Relaxed structures: TlGaBi2

Biaxial strain was applied to TlGaBi2 in the (001) plane. Positive strain is tensile. The atoms and the rest of the lattice relaxed, so that the only stress is the imposed one.

TlGaBi2 (P4/mmm), -1% biaxial strain in the (001) plane, relaxed in PBEsol (GPAW):
{"group": "P4/mmm", "cell": {"a": 4.665, "c": 5.051}, "sites": [["Bi", "2e", 0, 0.5, 0.5], ["Ga", "1a", 0, 0, 0], ["Tl", "1c", 0.5, 0.5, 0]]}

TlGaBi2 (P4/mmm), +1% biaxial strain in the (001) plane, relaxed in PBEsol (GPAW):
{"group": "P4/mmm", "cell": {"a": 4.759, "c": 4.913}, "sites": [["Bi", "2e", 0, 0.5, 0.5], ["Ga", "1a", 0, 0, 0], ["Tl", "1c", 0.5, 0.5, 0]]}

TlGaBi2 (P4/mmm), +2% biaxial strain in the (001) plane, relaxed in PBEsol (GPAW):
{"group": "P4/mmm", "cell": {"a": 4.806, "c": 4.853}, "sites": [["Bi", "2e", 0, 0.5, 0.5], ["Ga", "1a", 0, 0, 0], ["Tl", "1c", 0.5, 0.5, 0]]}

TlGaBi2 (P4/mmm), +2% biaxial strain in the (001) plane, other dimensions held, relaxed in PBEsol (GPAW):
{"group": "P4/mmm", "cell": {"a": 4.806, "c": 4.981}, "sites": [["Bi", "2e", 0, 0.5, 0.5], ["Ga", "1a", 0, 0, 0], ["Tl", "1c", 0.5, 0.5, 0]]}
